Computed properties of Ti4C3Sb (P63/mmc)

The starting structure is a calculated one from the Open Quantum Materials Database.

Method
The geometry is from r2SCAN (VASP, 520 eV cutoff) under symmetry constraints. Values from the machine-learned potential PET-MAD-S 1.6 follow a separate relaxation.

Computing times, on virtual CPUs of a shared Intel Xeon server
Method | k-points | One run
r2SCAN (VASP) | 12×12×2 | 3.4 min on 8 CPUs
revTPSS (VASP) | 12×12×2 | 35 min on 4 CPUs
TASK (VASP) | 12×12×2 | 59 min on 2 CPUs
PET-MAD-S 1.6 | n/a | under 1 s on 1 CPU
One run is the wall time to compute the 16-atom cell from scratch, at fixed geometry with those k-points, plus any analysis of its bands, orbitals and charges, which differs between methods.

The formation energy's elemental references include diamond-cubic C. The density of states is a broadened average over interpolated bands, and can be 20% or more from the value at the Fermi level itself.

Structure
{"space_group": "P63/mmc (No. 194)", "abc_angstrom": [3.148, 3.148, 23.244], "angles": [90, 90, 120], "sites": [["C", "2a", 0, 0, 0], ["C", "4f", 0.6667, 0.3333, 0.1082], ["Ti", "4e", 0, 0, 0.1534], ["Ti", "4f", 0.3333, 0.6667, 0.0513], ["Sb", "2c", 0.3333, 0.6667, 0.25]]}

Properties
Method | Formation energy (eV/atom) | Bulk modulus (GPa) | Density of states within 0.4 eV of E_F (states/eV per atom)
r2SCAN | −0.928 | n/a | 0.40
PET-MAD-S 1.6 | −0.963 | 180 | n/a

Stability
At 0 K, PET-MAD-S 1.6 finds no imaginary vibration in a supercell of 64 atoms.